Crystal record: Zr4TeSe3 (Pmm2)

Zr4TeSe3 was modelled from ZrTe (Pnma) by replacing 75% of the Te by Se in an ordered pattern.

How was it computed?
Structure relaxed by PBEsol in our DFT code. Relaxed separately: the hybrid HSE06 (our DFT code) and the machine-learned potential SevenNet-0.

Computing times, on virtual CPUs of a shared AMD EPYC server
Method | k-points | One run
PBEsol (our DFT code) | 5×10×5 | 71 s on 1 CPU
mBEEF (VASP) | 5×10×5 | not given
r2SCAN (our DFT code) | 5×10×5 | 50 s on 1 CPU
HSE06 (our DFT code) | 4×8×4 | 1.7 min on 4 CPUs
SevenNet-0 | n/a | under 1 s on 1 CPU
One run is the wall time to compute the 8-atom cell from scratch, at fixed geometry with those k-points, plus any analysis of its bands, orbitals and charges, which differs between methods.

HSE06 tends to make a metal's bands too wide and its moments too large, so a GGA is often nearer to measurement. The density of states is a broadened average over interpolated bands, and can be 20% or more from the value at the Fermi level itself.

Where are the atoms?
The crystal is orthorhombic (Pmm2). Its primitive cell in fractional coordinates:
a, b, c = 7.5, 3.535, 6.117 Å; α, β, γ = 90°, 90°, 90°
Zr 0.9953 0.25 0.2396
Zr 0.9888 0.75 0.7603
Zr 0.5112 0.75 0.7604
Zr 0.5047 0.25 0.2396
Te 0.25 0.25 0.5844
Se 0.75 0.75 0.4151
Se 0.25 0.75 0.0825
Se 0.75 0.25 0.9182

What is known of its stability?
At 0 K, PBEsol finds no imaginary vibration at the zone centre, though r2SCAN in our DFT code finds it unstable, with imaginary vibration at the zone centre (down to 34i cm⁻¹).

What does the calculation predict?
Property | Method and value
Formation energy (eV/atom) | PBEsol gives −1.270, HSE06 gives −1.321, SevenNet-0 gives −1.096
Volume per atom (Å³) | PBEsol gives 20.27, HSE06 gives 20.61, SevenNet-0 gives 21.43
Bulk modulus (GPa) | PBEsol gives 122, HSE06 gives 121, SevenNet-0 gives 94
Density of states within 0.4 eV of E_F (states/eV per atom) | PBEsol gives 0.40, HSE06 gives 0.32
Shear modulus (GPa) | PBEsol gives 75, HSE06 gives 76, SevenNet-0 gives 46
Debye temperature from elasticity (K) | PBEsol gives 384, HSE06 gives 387, SevenNet-0 gives 305

It has no band gap in PBEsol, and the states at the Fermi level are mainly Zr d. It has none in HSE06 either.